Relaxed structures from a DFT study of P on O's site in Ga2O3 (C2/m)

They can include metastable forms and reference structures, such as a clean host or a free molecule. Learned potentials proposed many of the starting structures, and made any amorphous part.

A periodic cell (Ga64O95P, charge +3), relaxed in r2SCAN:
160
Lattice="0 -12.1589 0 10.8679 0 5.6456 -2.7772 -6.0795 11.2817" pbc="T T T"
O -0.261 -10.648 1.401
O -0.268 -7.601 1.433
O -0.286 -4.587 1.393
O -0.269 -1.514 1.418
Ga 0.723 -9.121 1.627
Ga 0.748 -12.166 1.656
Ga 0.734 -6.083 1.686
Ga 0.704 -3.06 1.657
O 3.442 -10.663 1.987
O 3.578 -7.661 2.167
O 3.546 -4.574 2.211
O 3.467 -1.518 2.158
O 1.311 -9.234 3.441
O 1.18 -3.042 3.438
O 1.282 -12.031 3.465
O 1.287 -6.145 3.461
Ga 2.825 -10.519 3.636
Ga 3.73 -7.294 3.895
Ga 3.866 -1.447 3.933
Ga 4.034 -4.441 3.979
O 4.993 -2.909 4.239
O 4.709 -10.327 4.35
O 4.958 -6.027 4.277
Ga 7.224 -12.204 4.461
Ga 0.745 -13.719 4.608
Ga 7.142 -9.14 4.623
Ga 6.893 -6.096 4.617
Ga 0.824 -4.574 4.595
Ga 6.935 -3.057 4.599
Ga 0.762 -7.609 4.655
P 5.022 -11.798 4.768
Ga 0.496 -10.662 4.854
O 2.581 -13.674 5.315
O 8.922 -12.156 5.288
O 8.946 -9.069 5.293
O 2.669 -7.685 5.298
O 8.805 -6.098 5.278
O 2.694 -4.549 5.288
O 8.85 -3.076 5.296
O 2.417 -10.673 5.423
O 0.459 -12.219 6.039
O 6.895 -10.449 6.048
O 0.53 -9.087 6.027
O 6.75 -7.607 5.968
O 0.647 -6.092 5.994
O 6.747 -4.569 5.983
O 0.609 -3.057 5.996
O 6.855 -1.601 5.989
O 4.665 -12.033 6.445
Ga 2.31 -12.175 6.697
Ga 8.727 -10.625 6.722
Ga 2.511 -9.142 6.741
Ga 8.69 -7.579 6.688
Ga 2.505 -6.06 6.728
Ga 8.661 -4.569 6.683
Ga 2.514 -3.038 6.675
Ga 8.705 -1.557 6.7
O 4.436 -9.091 6.937
O 4.406 -6.058 7.008
O -1.723 -4.567 6.996
O 4.434 -2.997 6.976
Ga 5.52 -13.701 7.242
Ga -0.724 -15.213 7.296
Ga 5.559 -10.488 7.309
Ga 5.422 -7.562 7.287
Ga -0.718 -6.076 7.284
Ga 5.415 -4.539 7.285
Ga -0.86 -12.185 7.382
Ga -0.797 -9.099 7.359
O 2.239 -13.659 7.839
O 8.266 -12.168 7.806
O 8.316 -9.09 7.838
O 2.16 -7.607 7.836
O 8.288 -6.082 7.838
O 2.165 -4.538 7.837
O 2.212 -10.675 7.872
O 8.313 -3.061 7.855
O -0.197 -15.186 9.049
O 5.849 -13.626 9.024
O -0.205 -6.099 9.041
O -0.205 -12.156 9.081
O 5.883 -10.642 9.07
O -0.204 -9.136 9.079
O 5.896 -7.603 9.057
O 5.884 -4.551 9.053
Ga 2.662 -13.678 9.622
Ga 8.67 -12.195 9.588
Ga 8.685 -9.084 9.617
Ga 2.636 -7.599 9.608
Ga 8.76 -6.086 9.612
Ga 2.675 -4.56 9.59
Ga 8.785 -3.07 9.625
Ga 2.638 -10.636 9.655
O 3.644 -15.196 9.902
O 9.752 -13.665 9.866
O 3.646 -12.151 9.857
O 9.645 -10.645 9.854
O 3.631 -9.115 9.88
O 9.776 -7.617 9.882
O 3.63 -6.088 9.931
O 9.796 -4.59 9.9
Ga -0.552 -16.726 10.183
Ga 5.545 -15.197 10.206
Ga -0.58 -13.679 10.225
Ga -0.594 -10.645 10.247
Ga 5.517 -9.099 10.245
Ga -0.585 -7.61 10.22
Ga 5.547 -6.074 10.215
Ga 5.518 -12.153 10.253
O 1.327 -16.741 10.865
O 7.414 -15.195 10.893
O 1.326 -13.681 10.914
O 7.387 -12.172 10.925
O 1.3 -10.645 10.934
O 7.387 -9.113 10.931
O 1.312 -7.615 10.916
O 7.421 -6.086 10.91
O -0.745 -15.178 11.584
O 5.34 -13.693 11.614
O -0.729 -12.172 11.643
O 5.341 -10.639 11.626
O -0.753 -9.142 11.622
O 5.349 -7.593 11.618
O -0.762 -6.106 11.57
O 5.361 -4.572 11.614
Ga 1.168 -15.223 12.204
Ga 1.145 -6.122 12.232
Ga 7.213 -13.693 12.317
Ga 1.147 -12.148 12.288
Ga 7.208 -10.639 12.332
Ga 1.116 -9.136 12.324
Ga 7.22 -7.595 12.334
Ga 7.237 -4.565 12.313
O 3.035 -12.178 12.637
O 9.121 -10.633 12.633
O 3.018 -9.135 12.65
O 9.126 -7.578 12.646
O 3.019 -15.244 12.677
O 9.105 -13.719 12.654
O 3.006 -6.094 12.813
Ga 4.056 -16.734 12.943
Ga 4.004 -13.713 12.921
Ga 4.02 -10.654 12.949
Ga 4.029 -7.63 12.924
O 6.87 -15.202 13.472
O 6.859 -12.171 13.485
O 6.88 -9.126 13.484
O 6.878 -6.076 13.487
O 4.671 -16.669 14.684
O 4.328 -13.736 14.735
O 4.457 -10.665 14.728
O 4.6 -7.67 14.67
Ga 7.446 -15.192 15.211
Ga 7.371 -9.138 15.249
Ga 7.47 -6.086 15.226
Ga 7.359 -12.161 15.257
O 8.421 -16.712 15.521
O 8.398 -13.655 15.525
O 8.38 -10.656 15.523
O 8.389 -7.635 15.528

A periodic cell (Ga64O95P, charge +2, atomic moments summing to 0.7 μB), relaxed in r2SCAN:
160
Lattice="0 -12.1589 0 10.8679 0 5.6456 -2.7772 -6.0795 11.2817" pbc="T T T"
O -0.242 -10.627 1.392
O -0.28 -7.598 1.383
O -0.279 -4.557 1.384
O -0.241 -1.526 1.393
Ga 0.744 -12.155 1.68
Ga 0.746 -9.099 1.667
Ga 0.723 -6.077 1.662
Ga 0.746 -3.055 1.665
O 3.53 -10.615 2.198
O 3.549 -7.583 2.193
O 3.549 -4.566 2.195
O 3.534 -1.536 2.203
O 1.202 -9.114 3.448
O 1.192 -6.077 3.441
O 1.202 -3.038 3.448
O 1.16 -12.154 3.467
Ga 3.891 -10.421 3.962
Ga 4.016 -7.536 3.966
Ga 4.018 -4.616 3.966
Ga 3.909 -1.727 3.963
O 5.043 -9.022 4.236
O 5.048 -3.13 4.239
O 5.066 -6.076 4.269
Ga 7.319 -12.165 4.487
Ga 0.748 -13.69 4.587
Ga 0.742 -10.618 4.59
Ga 6.96 -9.081 4.596
Ga 0.809 -7.59 4.601
Ga 6.972 -6.078 4.599
Ga 0.813 -4.562 4.6
Ga 6.964 -3.075 4.599
P 4.971 -12.147 4.924
O 2.618 -13.691 5.315
O 8.995 -12.153 5.289
O 2.605 -10.611 5.319
O 8.86 -9.119 5.291
O 2.701 -7.595 5.292
O 8.849 -6.079 5.299
O 2.703 -4.553 5.292
O 8.865 -3.039 5.294
O 0.545 -12.156 5.997
O 6.856 -10.609 5.984
O 0.623 -9.104 6.007
O 6.79 -7.595 5.997
O 0.647 -6.073 5.999
O 6.793 -4.559 5.997
O 0.63 -3.041 6.006
O 6.869 -1.553 5.99
O 4.667 -12.153 6.571
Ga 2.331 -12.149 6.683
Ga 8.75 -10.613 6.707
Ga 2.517 -9.101 6.695
Ga 8.682 -7.592 6.694
Ga 2.524 -6.073 6.687
Ga 8.683 -4.569 6.696
Ga 2.522 -3.043 6.697
Ga 8.752 -1.55 6.713
O -1.716 -13.694 7.017
O -1.715 -10.612 7.017
O 4.464 -9.125 6.985
O -1.699 -7.581 7.027
O 4.433 -6.072 7.012
O -1.697 -4.561 7.026
O 4.468 -3.019 6.986
Ga -0.703 -15.2 7.313
Ga 5.591 -13.779 7.324
Ga -0.778 -12.154 7.324
Ga 5.584 -10.524 7.326
Ga -0.706 -9.101 7.314
Ga 5.44 -7.578 7.291
Ga -0.684 -6.071 7.304
Ga 5.442 -4.567 7.29
O 2.257 -13.646 7.838
O 8.32 -12.159 7.816
O 2.254 -10.656 7.84
O 8.289 -9.117 7.847
O 2.191 -7.594 7.852
O 8.306 -6.08 7.855
O 2.193 -4.551 7.852
O 8.293 -3.045 7.852
O -0.163 -15.181 9.068
O 5.917 -13.65 9.082
O -0.189 -12.153 9.06
O 5.923 -10.655 9.081
O -0.165 -9.125 9.068
O 5.907 -7.6 9.068
O -0.194 -6.073 9.078
O 5.909 -4.549 9.068
Ga 2.673 -13.669 9.631
Ga 8.743 -12.159 9.608
Ga 2.667 -10.635 9.632
Ga 8.751 -9.101 9.627
Ga 2.664 -7.591 9.623
Ga 8.779 -6.08 9.629
Ga 2.664 -4.556 9.623
Ga 8.757 -3.058 9.631
O 3.686 -12.15 9.83
O -2.422 -16.678 9.904
O 3.658 -15.192 9.9
O 9.735 -13.683 9.897
O 9.732 -10.632 9.895
O 3.657 -9.114 9.899
O -2.423 -7.628 9.904
O 9.773 -7.6 9.912
O 9.776 -4.559 9.916
O 3.647 -6.073 9.958
Ga -0.528 -16.699 10.231
Ga 5.552 -15.205 10.248
Ga -0.559 -13.668 10.224
Ga -0.561 -10.639 10.226
Ga 5.55 -9.103 10.248
Ga -0.528 -7.607 10.231
Ga 5.566 -6.074 10.226
Ga 5.554 -12.152 10.283
O 1.343 -16.717 10.945
O 7.421 -15.202 10.932
O 1.336 -13.662 10.922
O 7.431 -12.156 10.934
O 1.333 -10.643 10.923
O 7.42 -9.106 10.932
O 1.343 -7.591 10.946
O 7.437 -6.075 10.934
O -0.715 -15.181 11.625
O 5.375 -13.678 11.632
O -0.732 -12.154 11.619
O 5.376 -10.629 11.632
O -0.714 -9.127 11.625
O 5.377 -7.581 11.635
O -0.719 -6.075 11.636
O 5.376 -4.569 11.637
Ga 1.156 -15.174 12.31
Ga 7.255 -13.681 12.343
Ga 1.148 -12.153 12.314
Ga 7.256 -10.624 12.341
Ga 1.156 -9.135 12.31
Ga 7.266 -7.588 12.335
Ga 1.139 -6.075 12.331
Ga 7.266 -4.558 12.336
O 3.062 -12.154 12.637
O 3.053 -15.188 12.664
O 3.053 -9.121 12.665
O 3.014 -6.077 12.823
Ga 4.04 -16.707 12.925
Ga 4.045 -7.605 12.924
Ga 4.053 -13.669 12.955
Ga 4.054 -10.639 12.956
O 6.895 -15.204 13.495
O 6.907 -12.152 13.49
O 6.897 -9.102 13.494
O 6.906 -6.072 13.511
O 4.544 -16.693 14.704
O 4.563 -13.668 14.716
O 4.565 -10.646 14.717
O 4.557 -7.63 14.7
Ga 7.552 -6.073 15.23
Ga 7.409 -15.183 15.258
Ga 7.395 -12.154 15.263
Ga 7.408 -9.124 15.257
O 8.405 -13.667 15.539
O 8.404 -10.641 15.538

A periodic cell (Ga64O95P, charge +4, atomic moments summing to 0.7 μB), relaxed in r2SCAN:
160
Lattice="0 -12.1589 0 10.8679 0 5.6456 -2.7772 -6.0795 11.2817" pbc="T T T"
O -0.225 -10.636 1.396
O -0.319 -7.59 1.395
O -0.301 -4.487 1.447
O -0.197 -1.511 1.428
Ga 0.798 -12.138 1.717
Ga 0.731 -9.083 1.678
Ga 0.675 -6.051 1.667
Ga 0.8 -3.032 1.692
O 3.593 -1.534 2.123
O 3.547 -7.602 2.246
O 3.559 -4.577 2.23
O 3.622 -10.681 2.265
O 1.156 -6.043 3.444
O 1.206 -12.165 3.502
O 1.186 -9.098 3.453
O 1.443 -2.927 3.474
Ga 3.372 -2.048 3.805
Ga 4.086 -10.75 4.034
Ga 4.042 -7.677 4.004
Ga 4.066 -4.698 3.997
O 4.9 -3.049 4.236
O 5.078 -9.182 4.277
O 5.073 -6.173 4.307
Ga 6.966 -9.044 4.539
Ga 6.834 -3.056 4.545
Ga 0.798 -10.606 4.596
Ga 0.814 -7.58 4.592
Ga 6.972 -6.067 4.627
Ga 0.832 -4.557 4.633
Ga 0.697 -13.624 4.701
O 9.021 -12.167 5.255
P 5.875 -12.076 5.328
O 2.712 -10.658 5.306
O 8.777 -9.228 5.296
O 2.703 -7.601 5.297
O 8.832 -6.038 5.344
O 2.712 -4.561 5.305
O 8.744 -2.911 5.293
O 2.665 -13.641 5.372
O 6.47 -1.334 5.934
O 0.594 -12.133 6.034
O 6.59 -10.796 6.048
O 0.642 -9.123 6.007
O 6.806 -7.609 6.01
O 0.65 -6.067 5.998
O 6.755 -4.493 5.992
O 0.623 -3.026 6.006
Ga 2.446 -12.127 6.676
O 4.674 -12.125 6.75
Ga 8.78 -10.627 6.714
Ga 2.52 -9.089 6.684
Ga 2.541 -6.073 6.694
Ga 8.647 -4.52 6.724
Ga 2.505 -3.039 6.745
Ga 8.821 -1.507 6.699
Ga 8.649 -7.564 6.764
O -1.683 -13.687 7.014
O -1.694 -10.611 7.033
O 4.448 -9.051 7.009
O 4.45 -6.064 7.045
O 4.422 -3.072 7.045
O -1.706 -7.568 7.096
O -1.709 -4.58 7.084
Ga -0.71 -15.208 7.345
Ga -0.748 -12.145 7.343
Ga -0.692 -9.1 7.323
Ga 5.475 -7.554 7.327
Ga -0.651 -6.073 7.318
Ga 5.46 -4.567 7.339
Ga 5.352 -13.76 7.489
Ga 5.353 -10.51 7.527
O 8.315 -12.159 7.777
O 2.333 -10.639 7.849
O 8.273 -9.145 7.843
O 2.162 -7.581 7.845
O 8.241 -2.965 7.824
O 2.304 -13.625 7.866
O 8.282 -6.033 7.901
O 2.149 -4.56 7.865
O -0.138 -15.163 9.087
O -0.218 -12.155 9.09
O -0.138 -9.149 9.073
O 5.966 -7.589 9.096
O -0.239 -6.069 9.107
O 5.966 -4.539 9.1
O 5.968 -13.653 9.153
O 5.983 -10.639 9.175
Ga 8.735 -12.134 9.6
Ga 8.767 -9.102 9.636
Ga 2.693 -7.588 9.591
Ga 2.678 -4.547 9.619
Ga 8.725 -3.021 9.613
Ga 2.655 -13.66 9.681
Ga 2.671 -10.63 9.66
Ga 8.792 -6.041 9.681
O -2.372 -16.615 9.95
O 3.676 -15.184 9.913
O 9.742 -13.665 9.855
O 3.708 -12.147 9.857
O 9.762 -10.634 9.875
O 3.695 -9.109 9.894
O 9.763 -7.582 9.932
O 3.674 -6.065 9.94
O 9.794 -4.496 9.907
O -2.374 -7.695 9.966
Ga -0.582 -10.645 10.238
Ga -0.468 -7.635 10.233
Ga 5.588 -6.066 10.236
Ga -0.475 -16.672 10.256
Ga 5.573 -15.2 10.289
Ga -0.569 -13.664 10.256
Ga 5.588 -9.087 10.298
Ga 5.57 -12.151 10.354
O 1.323 -10.669 10.927
O 1.378 -7.594 10.92
O 1.37 -16.705 10.963
O 7.446 -15.198 10.962
O 1.314 -13.654 10.955
O 7.461 -12.152 10.961
O 7.455 -9.096 10.968
O 7.461 -6.061 11.04
O -0.691 -9.144 11.636
O 5.402 -7.57 11.645
O -0.704 -6.064 11.642
O 5.401 -4.565 11.641
O -0.703 -15.186 11.668
O 5.4 -13.677 11.675
O -0.758 -12.153 11.652
O 5.405 -10.629 11.681
Ga 1.129 -12.174 12.35
Ga 1.172 -9.179 12.268
Ga 1.16 -6.065 12.309
Ga 1.134 -15.181 12.378
Ga 7.288 -13.67 12.369
Ga 7.287 -10.629 12.374
Ga 7.275 -7.61 12.366
Ga 7.271 -4.533 12.364
O 3.027 -15.128 12.649
O 3.037 -9.189 12.604
O 3.05 -12.161 12.652
O 3.048 -6.071 12.744
Ga 3.976 -16.652 12.807
Ga 3.959 -7.655 12.799
Ga 4.067 -13.648 12.972
Ga 4.063 -10.668 12.964
O 6.921 -15.197 13.516
O 6.924 -12.151 13.522
O 6.909 -9.104 13.522
O 6.775 -6.08 13.74
O 4.567 -16.569 14.567
O 4.522 -7.749 14.564
O 4.595 -13.634 14.727
O 4.496 -10.638 14.741
Ga 5.139 -6.09 15.011
Ga 7.379 -15.183 15.287
Ga 7.389 -12.152 15.299
Ga 7.357 -9.119 15.294
Ga 7.79 -6.076 15.352
O 8.377 -13.678 15.59
O 8.363 -10.623 15.603

A periodic cell (Ga32O47P, charge -1), relaxed in r2SCAN:
80
Lattice="7.5168 1.5199 -5.6385 -6.1282 7.5993 -0.0024 4.7396 7.5993 5.6432" pbc="T T T"
O 3.407 6.041 -5.338
Ga 5.358 3.06 -4.554
Ga 5.299 6.059 -4.624
O 1.144 7.598 -4.273
O 7.257 3.051 -4.23
Ga 8.235 4.594 -3.961
Ga 2.138 6.075 -3.968
Ga 2.137 9.126 -3.95
O 4.718 7.51 -3.513
O 4.97 1.518 -3.438
O 4.948 4.554 -3.418
O 2.559 3.039 -2.23
O 2.571 6.067 -2.184
O 8.957 7.496 -2.215
O 2.568 9.114 -2.168
O 2.561 12.152 -2.183
P 6.58 9.107 -1.826
Ga 5.419 4.504 -1.653
Ga 5.26 7.436 -1.713
Ga -0.718 9.09 -1.658
Ga 5.27 10.79 -1.725
Ga -0.709 6.068 -1.639
O 0.314 7.584 -1.517
O 0.281 4.556 -1.359
O 6.408 6.001 -1.367
O 0.284 10.596 -1.354
O 6.398 12.236 -1.405
Ga 2.205 1.526 -1.066
Ga 2.182 4.554 -1.046
Ga 8.332 6.079 -1.029
Ga 2.159 7.587 -0.998
Ga 8.576 9.117 -0.975
Ga 2.174 10.635 -1.013
O 4.079 4.542 -0.358
O -2.055 6.075 -0.365
O -2.061 9.131 -0.379
O 4.024 7.544 -0.324
O 10.334 9.125 -0.301
O 4.035 10.691 -0.332
O 4.119 13.659 -0.314
O 1.995 3.08 0.312
O -4.107 7.604 0.314
O 1.998 6.065 0.378
O 8.243 7.544 0.397
O 2.024 9.119 0.379
O 8.241 10.685 0.384
O 2.01 12.159 0.371
Ga 3.925 9.128 1.03
Ga -2.226 10.652 1.007
Ga 3.887 6.08 1.059
Ga -2.232 7.597 1.093
O -0.258 7.607 1.065
Ga 3.936 12.165 1.054
Ga 3.977 15.164 1.102
O 5.852 9.114 1.315
O -0.321 4.589 1.437
O 5.815 6.074 1.372
O -0.322 10.607 1.405
O 5.858 12.164 1.382
Ga 6.839 7.586 1.623
Ga 6.849 10.636 1.629
Ga 0.67 6.121 1.741
Ga 0.682 9.085 1.729
Ga 0.671 12.143 1.666
O -2.794 9.199 2.117
O 3.572 4.557 2.186
O 3.585 7.619 2.202
O 3.62 10.648 2.194
O 3.574 13.655 2.229
O 1.43 9.224 3.415
O 1.192 12.165 3.424
O 1.166 15.204 3.406
Ga 4.084 7.623 3.956
Ga 4.017 10.644 3.974
Ga -2.125 12.217 3.966
O -1.081 13.699 4.238
O 5.045 9.145 4.256
Ga 0.801 10.636 4.583
Ga 0.818 13.68 4.578
O 2.74 10.661 5.322

A periodic cell (Ga64O95P, charge +5), relaxed in r2SCAN:
160
Lattice="0 -12.1589 0 10.8679 0 5.6456 -2.7772 -6.0795 11.2817" pbc="T T T"
O -0.19 -10.643 1.41
O -0.32 -7.599 1.389
O -0.306 -4.485 1.439
O -0.159 -1.509 1.441
Ga 0.846 -12.139 1.73
Ga 0.752 -9.079 1.677
Ga 0.671 -6.054 1.661
Ga 0.817 -3.046 1.686
O 3.6 -1.537 2.12
O 3.616 -10.697 2.236
O 3.556 -7.611 2.245
O 3.566 -4.583 2.234
O 1.157 -6.043 3.436
O 1.226 -12.161 3.518
O 1.207 -9.106 3.455
O 1.455 -2.926 3.472
Ga 3.354 -2.078 3.793
Ga 4.009 -10.681 3.991
Ga 4.044 -7.664 4.004
Ga 4.082 -4.704 3.999
O 4.906 -3.055 4.229
O 5.064 -9.188 4.272
O 5.091 -6.177 4.308
Ga 6.956 -9.087 4.543
Ga 6.837 -3.058 4.516
Ga 0.776 -10.603 4.599
Ga 0.824 -7.579 4.584
Ga 6.986 -6.084 4.622
Ga 0.84 -4.557 4.631
Ga 0.694 -13.623 4.701
O 9.064 -12.177 5.243
O 2.722 -10.674 5.317
O 8.765 -9.279 5.281
O 2.708 -7.599 5.298
O 8.833 -6.046 5.345
O 2.724 -4.556 5.301
O 8.732 -2.881 5.277
O 2.689 -13.632 5.375
P 5.605 -12.042 5.493
O 6.386 -1.224 5.839
O 0.572 -12.132 6.036
O 6.501 -10.829 6.007
O 0.652 -9.132 6.004
O 6.811 -7.628 6.009
O 0.659 -6.065 5.992
O 6.764 -4.484 5.989
O 0.636 -3.019 5.995
Ga 2.389 -12.131 6.701
Ga 8.832 -10.634 6.716
Ga 2.516 -9.08 6.693
Ga 2.548 -6.065 6.689
Ga 8.642 -4.52 6.721
Ga 2.521 -3.03 6.737
Ga 8.88 -1.501 6.695
O 4.629 -12.107 6.839
Ga 8.645 -7.565 6.769
O -1.688 -13.7 7.016
O -1.697 -10.604 7.036
O 4.452 -9.029 7
O 4.457 -6.054 7.038
O 4.453 -3.059 7.036
O -1.686 -7.578 7.093
O -1.691 -4.571 7.087
Ga -0.687 -15.205 7.342
Ga -0.777 -12.149 7.348
Ga -0.674 -9.108 7.328
Ga 5.486 -7.531 7.33
Ga -0.642 -6.078 7.306
Ga 5.473 -4.569 7.342
Ga 5.417 -13.794 7.517
Ga 5.365 -10.438 7.589
O 8.314 -12.16 7.754
O 8.273 -9.158 7.832
O 2.167 -7.573 7.847
O 8.23 -2.945 7.809
O 2.292 -13.632 7.873
O 2.334 -10.632 7.854
O 8.279 -6.032 7.901
O 2.167 -4.549 7.859
O -0.118 -15.155 9.083
O -0.218 -12.161 9.087
O -0.114 -9.168 9.072
O 5.974 -7.593 9.102
O -0.268 -6.075 9.106
O 5.979 -4.536 9.107
O 6.013 -13.649 9.172
O 6.027 -10.637 9.201
Ga 8.725 -12.135 9.593
Ga 8.762 -9.1 9.629
Ga 2.72 -7.59 9.588
Ga 2.701 -4.545 9.613
Ga 8.726 -3.017 9.603
Ga 2.665 -13.659 9.682
Ga 2.675 -10.634 9.666
Ga 8.805 -6.039 9.676
O 9.742 -13.66 9.842
O 3.726 -12.147 9.846
O 3.694 -15.178 9.913
O 9.753 -10.635 9.864
O 3.715 -9.118 9.886
O 9.77 -7.587 9.923
O 3.696 -6.064 9.924
O 9.799 -4.49 9.898
O -2.348 -16.592 9.969
O -2.35 -7.73 9.982
Ga -0.45 -16.66 10.245
Ga -0.572 -10.657 10.24
Ga -0.441 -7.658 10.226
Ga 5.602 -6.067 10.246
Ga 5.58 -15.208 10.311
Ga -0.565 -13.665 10.255
Ga 5.595 -9.079 10.326
Ga 5.577 -12.152 10.374
O 1.383 -16.705 10.948
O 1.336 -10.682 10.934
O 1.393 -7.607 10.907
O 7.455 -15.202 10.965
O 1.328 -13.655 10.957
O 7.468 -12.153 10.971
O 7.465 -9.091 10.975
O 7.478 -6.061 11.042
O -0.675 -9.161 11.635
O -0.691 -6.073 11.629
O -0.686 -15.181 11.665
O 5.404 -13.682 11.679
O -0.756 -12.159 11.653
O 5.41 -10.628 11.686
O 5.412 -7.562 11.667
O 5.412 -4.576 11.665
Ga 1.181 -9.189 12.272
Ga 1.169 -6.085 12.277
Ga 7.305 -4.521 12.343
Ga 1.152 -15.175 12.356
Ga 7.286 -13.675 12.379
Ga 1.132 -12.179 12.354
Ga 7.287 -10.629 12.383
Ga 7.306 -7.619 12.354
O 3.049 -9.196 12.61
O 3.04 -15.149 12.668
O 3.059 -12.173 12.657
O 3.04 -6.081 12.684
Ga 3.976 -16.679 12.826
Ga 3.949 -7.653 12.803
Ga 4.071 -13.661 12.978
Ga 4.067 -10.679 12.964
O 6.902 -15.217 13.521
O 6.926 -12.155 13.528
O 6.897 -9.094 13.525
O 6.87 -6.085 13.751
O 4.456 -16.711 14.634
O 4.447 -7.664 14.597
O 4.599 -13.674 14.734
O 4.513 -10.644 14.738
Ga 5.331 -6.117 14.925
Ga 7.38 -15.186 15.286
Ga 7.394 -12.158 15.304
Ga 7.363 -9.13 15.291
Ga 7.906 -6.081 15.383
O 8.377 -13.684 15.59
O 8.367 -10.63 15.606

A periodic cell (Ga32O47P, charge +5), relaxed in r2SCAN:
80
Lattice="7.5168 1.5199 -5.6385 -6.1282 7.5993 -0.0024 4.7396 7.5993 5.6432" pbc="T T T"
Ga 5.361 6.016 -4.723
Ga 5.364 3.052 -4.626
O 7.265 3.035 -4.244
O 1.127 7.598 -4.174
Ga 2.214 6.136 -3.97
Ga 2.144 9.119 -3.94
O 4.918 7.539 -3.596
O 4.875 1.527 -3.528
O 4.883 4.548 -3.476
O 2.664 3.081 -2.185
O 8.65 7.582 -2.211
O 2.848 11.997 -2.173
O 2.908 6.252 -2.148
O 2.614 9.125 -2.119
Ga 4.701 11.313 -1.975
Ga 4.834 6.937 -1.95
Ga -0.824 9.047 -1.773
Ga 5.405 4.4 -1.714
Ga -0.725 6.084 -1.7
O 6.371 5.958 -1.477
O 0.253 10.518 -1.473
O 0.405 4.664 -1.398
O 0.251 7.598 -1.419
O 6.276 12.134 -1.408
Ga 8.511 9.099 -1.069
Ga 2.234 1.533 -1.028
Ga 2.277 4.592 -1.011
Ga 8.302 6.089 -1.037
Ga 2.04 7.648 -1.012
Ga 2.02 10.573 -0.995
O -2.029 6.032 -0.408
O 4.509 7.911 -0.374
O -2.03 9.106 -0.39
O 10.302 9.117 -0.351
P 5.529 9.164 -0.389
O 4.13 4.622 -0.339
O 4.43 10.369 -0.325
O 4.112 13.664 -0.34
O 2.074 3.079 0.332
O -4.096 7.605 0.334
O 8.161 7.604 0.283
O 8.164 10.608 0.266
O 2.116 12.065 0.294
O 8.169 13.621 0.289
O 2.147 6.202 0.358
O 1.966 9.11 0.409
Ga -2.168 10.639 0.941
Ga -2.22 7.556 0.967
Ga 3.978 15.215 1.029
Ga 4.003 12.287 1.138
Ga 3.972 5.979 1.204
O 5.909 9.154 1.201
O -0.344 7.515 1.34
O -0.29 10.672 1.26
O -0.242 4.501 1.369
O 5.879 6.075 1.358
Ga 3.489 9.157 1.482
O 5.902 12.221 1.479
Ga 0.711 6.048 1.636
Ga 0.751 12.136 1.637
Ga 0.773 3.008 1.657
Ga 6.966 7.524 1.695
Ga 0.46 9.087 1.682
Ga 7.009 10.76 1.703
O -2.51 9.103 2.074
O 3.47 13.739 2.197
O 3.551 4.495 2.271
O 3.626 7.547 2.284
O 3.592 10.775 2.271
O 1.131 9.07 3.389
O 1.14 12.109 3.413
O 1.222 15.226 3.439
Ga -1.998 12.266 4.04
Ga 4.171 7.657 4.073
O 5.115 9.202 4.148
Ga 4.132 10.74 4.067
O -1.013 13.737 4.294
Ga 0.731 10.604 4.554
Ga 0.866 13.655 4.575
O 2.731 10.601 5.256

A periodic cell (Ga32O47P, charge +5), relaxed in HSE06:
80
Lattice="7.5168 1.5199 -5.6385 -6.1282 7.5993 -0.0024 4.7396 7.5993 5.6432" pbc="T T T"
O 3.457 5.983 -5.3
Ga 5.435 2.996 -4.588
Ga 5.287 5.985 -4.615
O 7.295 2.976 -4.3
O 1.204 7.615 -4.219
Ga 8.222 4.516 -3.974
Ga 2.21 6.132 -3.933
Ga 2.201 9.12 -3.884
O 4.93 1.469 -3.551
O 4.908 4.45 -3.465
O 4.934 7.55 -3.486
O 8.588 7.516 -2.364
O 2.53 12.139 -2.209
O 2.678 3.114 -2.086
O 2.834 6.2 -2.149
O 2.628 9.097 -2.113
Ga 4.761 7.108 -1.773
Ga 5.386 4.422 -1.661
Ga -0.744 6.055 -1.725
Ga -0.765 9.066 -1.735
Ga 5.345 10.667 -1.635
Ga 5.394 13.695 -1.617
O 0.254 7.566 -1.45
O 0.336 4.589 -1.424
O 6.253 6.043 -1.431
O 0.278 10.545 -1.428
O 6.375 12.157 -1.341
Ga 8.193 6.049 -1.175
Ga 2.158 10.65 -1.05
Ga 2.064 7.646 -0.957
Ga 2.299 1.574 -0.923
Ga 2.233 4.61 -0.934
O -2.015 6.013 -0.365
O 10.382 9.098 -0.425
O 3.967 13.823 -0.375
O 4.096 4.612 -0.301
O -1.997 9.117 -0.332
O 4.059 10.66 -0.305
O 4.068 7.651 -0.156
P 6.909 9.281 -0.138
O 7.704 7.945 0.158
O 1.98 12.219 0.319
O 2.073 3.062 0.42
O 1.997 6.119 0.362
O -4.07 7.595 0.377
O 1.944 9.132 0.393
O 7.82 10.476 0.374
Ga -2.221 7.571 1.029
Ga 3.846 12.216 1.048
Ga 4.124 15.187 1.039
Ga 3.906 6.072 1.116
Ga 3.741 9.174 1.076
Ga -2.229 10.675 1.112
O 5.972 9.195 1.234
O -0.356 4.435 1.281
O -0.357 7.563 1.347
O -0.36 10.713 1.362
O 5.795 12.311 1.45
Ga 0.526 5.989 1.502
O 5.812 6.125 1.462
Ga 0.49 9.15 1.548
Ga 0.677 12.179 1.657
Ga 6.889 7.503 1.841
Ga 6.72 10.867 1.954
O -2.505 9.07 2.246
O 3.645 10.657 2.221
O 3.449 13.756 2.15
O 3.541 4.603 2.26
O 3.475 7.647 2.466
O 1.019 9.108 3.335
O 1.229 12.136 3.403
O 1.191 15.225 3.537
Ga 1.901 7.557 3.622
Ga 4.042 10.67 4.024
Ga 4.462 7.622 4.16
O 5.197 9.239 4.196
O -0.981 13.593 4.321
Ga 0.775 10.66 4.496
Ga 0.9 13.612 4.64
O 2.626 10.457 5.24
